Computed properties of KMg2F5 (Immm)

KMg2F5 was derived from KCd2F5 (Immm) by replacing Cd by Mg.

We optimised the atoms and lattice with plane-wave r2SCAN in VASP, keeping the symmetry. We then ran the hybrid HSE06 (VASP) on the result. For comparison we relaxed it with PBEsol (Quantum ESPRESSO) and the machine-learned potential PET-MAD-S 1.6.

Computing times, on virtual CPUs of a shared AMD EPYC server
Method | k-points | One run
r2SCAN (VASP) | 7×7×7 | not given
r2SCAN (GPAW) | 7×7×7 | 5.4 min on 8 CPUs
PBEsol (Quantum ESPRESSO) | 7×7×7 | not given
rSCAN (VASP) | 7×7×7 | not given
HSE06 (VASP) | 4×4×4 | not given
HSE06+BSE (VASP) | 6×6×6 | not given
PET-MAD-S 1.6 | n/a | under 1 s on 1 CPU
One run is the wall time to compute the 8-atom cell from scratch, at fixed geometry with those k-points, plus any analysis of its bands, orbitals and charges, which differs between methods. The time of a method with +BSE in its name includes its semilocal bands and screening, but not the run whose gap it borrows.

A machine-learned potential finds that this structure, once disturbed, distorts and gains at least 67 meV per atom.

Orthorhombic, Immm (No. 71), with a = 3.162 Å, b = 5.233 Å, c = 11.081 Å
F 2d (0, 1/2, 0), 8l (0, 0.249, 0.3353)
K 2a (0, 0, 0)
Mg 4j (0, 1/2, 0.1787)

Property | Method and value
Band gap (eV) | r2SCAN gives 7.47, HSE06 gives 8.86, PBEsol gives 6.35
Formation energy (eV/atom) | r2SCAN gives −3.579, PBEsol gives −3.280, PET-MAD-S 1.6 gives −3.574
Volume per atom (Å³) | r2SCAN gives 11.46, PBEsol gives 11.62, PET-MAD-S 1.6 gives 11.50
Harmonic-mean electron mass (m_e) | r2SCAN gives 0.529, PBEsol gives 0.514

In r2SCAN the gap is direct; the valence edge is mainly F p; the conduction edge is mainly Mg s and F s. Excitons were added by the Bethe-Salpeter equation (HSE06+BSE, in VASP), on r2SCAN bands moved rigidly to the gap of HSE06. In tests, such excitons' binding energies lay 10 to 90% above those of published calculations. The ions are held still. In a polar crystal their screening weakens the real binding, at times severalfold if it is well under 1 eV. The equation's k-mesh and limited bands can put its refractive index 5% off, or 10% near the absorption edge. HSE06's gap is often 1 to 3 eV too narrow in a wide-gap crystal, and about 1 eV in a thin film, which puts the excitons too low by as much, and an index up to 15% too high. In HSE06+BSE, the lowest direct exciton's binding energy is 1.47 eV, the lowest bright exciton's energy is 7.38 eV and the mean refractive index at 589 nm is 1.45. The binding energy counts from the smallest direct gap, and that exciton is bright.

At 0 K, PET-MAD-S 1.6 finds it unstable against strain.